Crystal record: HfTiNi2GaBi (Fdd2)

This crystal was derived from Hf2Ni2GaBi (I-42d) by replacing 50% of the Hf by Ti in an ordered pattern.

How was it computed?
VASP relaxed the cell in HSE06, with PBE PAW potentials (Ti_sv, Ni, Ga_d, Hf_pv, Bi_d), a 450 eV cutoff, Gaussian smearing of 0.02 eV, 25% exact exchange screened at 0.2 1/Å, and energies, forces and stresses corrected to twice the k-points along each axis by r2SCAN's change. A copy was also relaxed with r2SCAN (VASP).

Computing times, on virtual CPUs of a shared Intel Xeon server
Method | k-points | One run
HSE06 (VASP) | 2×2×2 | 7.5 min on 16 CPUs
r2SCAN (VASP) | 6×6×6 | 3.8 min on 16 CPUs
mBJ (VASP) | 6×6×6 | 14 min on 8 CPUs
One run is the wall time to compute the 12-atom cell from scratch, at fixed geometry with those k-points, plus any analysis of its bands, orbitals and charges, which differs between methods. Semilocal runs correct the energies, forces and stresses of HSE06 (VASP) for a coarse k-mesh, and a single run's time leaves them out.

The properties listed below are for a state with no moment on Ni. Spin-orbit coupling is left out of the properties listed below, though the crystal holds Bi. The HSE06 k-mesh is coarse, which can put its gap about 0.1 eV off.

Where are the atoms?
The crystal is orthorhombic (Fdd2). Its primitive cell in extended XYZ format, in Å:
12
Lattice="-2.9443 2.9443 5.9106 2.9443 -2.9443 5.9106 2.9881 2.9881 -5.9106" pbc="T T T"
Ni 1.452 1.56 4.441
Ni 1.538 -1.514 7.396
Ni 1.536 1.428 -1.47
Ni 1.45 4.502 1.486
Ga 0.022 2.966 2.971
Ga 0 0 0.016
Ti 0.022 2.966 5.788
Ti 0 0 2.833
Hf 0.022 2.966 0.109
Hf 0 0 8.975
Bi 2.966 0.022 2.936
Bi 0 0 5.892

What is known of its stability?
At 0 K, the machine-learned potential SevenNet-l3i5 finds no imaginary vibration at the zone centre. Its HSE06 energy of mixing from Hf2Ni2GaBi and Ti2Ni2GaBi in the I-42d structure is +10 meV/atom.

What does the calculation predict?
Method | Band gap (eV) | Formation energy (eV/atom) | Volume per atom (Å³)
HSE06 | 0.58 | −0.536 | 17.33
r2SCAN | 0.47 | −0.501 | 17.49

In HSE06 the gap is direct; the valence edge is mainly Ti d and Hf d; the conduction edge is mainly Ni d and Ti d. With 3×3×3 k-points in place of 2×2×2, HSE06 gives a band gap of 0.53 eV.